Trigonal In4AlAs4Sb from first principles

This crystal was modelled from In4AlP4Sb (R3m; itself made from InP by substitution) by replacing P by As.

How was it computed?
The geometry is from r2SCAN (our DFT code, 500 eV cutoff) under symmetry constraints. Values from PBEsol (our DFT code) follow a separate relaxation.

Computing times, on virtual CPUs of a shared AMD EPYC server
Method | k-points | One run
r2SCAN (our DFT code) | 6×6×6 | 2 min on 1 CPU
PBEsol (our DFT code) | 6×6×6 | 68 s on 1 CPU
r2SCAN+rVV10+SOC (our DFT code) | 6×6×6 | 2.7 min on 2 CPUs
r2SCAN50 (VASP) | 4×4×4 | not given
HSE06 (our DFT code) | 6×6×6 | 2.2 min on 12 CPUs
One run is the wall time to compute the 10-atom cell from scratch, at fixed geometry with those k-points, plus any analysis of its bands, orbitals and charges, which differs between methods.

For the thermal conductivity, force constants were fitted to randomly displaced supercells, with k-meshes of their own, for the phonons' Boltzmann equation with three-phonon, four-phonon and isotope scattering. The crystal is perfect, ordered and at its 0 K volume, and conduction and scattering by electrons are left out. With r2SCAN or PBEsol, half of about 90 measured crystals came within a fifth and nine in ten within a factor of 2, not counting the softest and most anharmonic, for which no value is given. Where a gap was too narrow for Born charges, long-range dipole forces are left out, which in tests changed a value by up to about 10%. A random alloy can conduct several times less than an ordered one, and tens of times less if its masses differ widely. A learned potential lacks long-range dipole forces, and is typically 10 to 25% from DFT.

Where are the atoms?
The crystal is trigonal (R3m). Its primitive cell in POSCAR format:
In4AlAs4Sb
1.0
-4.3203 0 0
2.1601 -3.7415 0
2.1601 1.2472 17.6932
Al As In Sb
1 4 4 1
Direct
0.7964 0.3982 0.1947
0.9046 0.9523 0.8568
0.105 0.5525 0.6576
0.4889 0.7444 0.2333
0.7041 0.352 0.0561
0.0041 0.002 0.0061
0.2047 0.6024 0.8071
0.405 0.2025 0.6075
0.5886 0.7943 0.3828
0.2986 0.1493 0.4479

What does the calculation predict?
Formation energy (eV/atom): r2SCAN gives −0.364, PBEsol gives −0.179
Volume per atom (Å³): r2SCAN gives 28.60, PBEsol gives 28.30
Mean lattice thermal conductivity at 300 K (W/(m K)): r2SCAN gives 11.6, PBEsol gives 8.8
Bulk modulus (GPa): PBEsol gives 54

It has no band gap in r2SCAN. It has none in HSE06 either. r2SCAN50 typically makes a semiconductor's gap 2.2 eV too wide. The hybrid r2SCAN50 in the program VASP disagrees on the band gap, giving 1.94 eV. The tight-binding model GFN1-xTB has no result, as it failed a test of convergence.

What is known of its stability?
At 0 K, r2SCAN finds no imaginary vibration at the zone centre.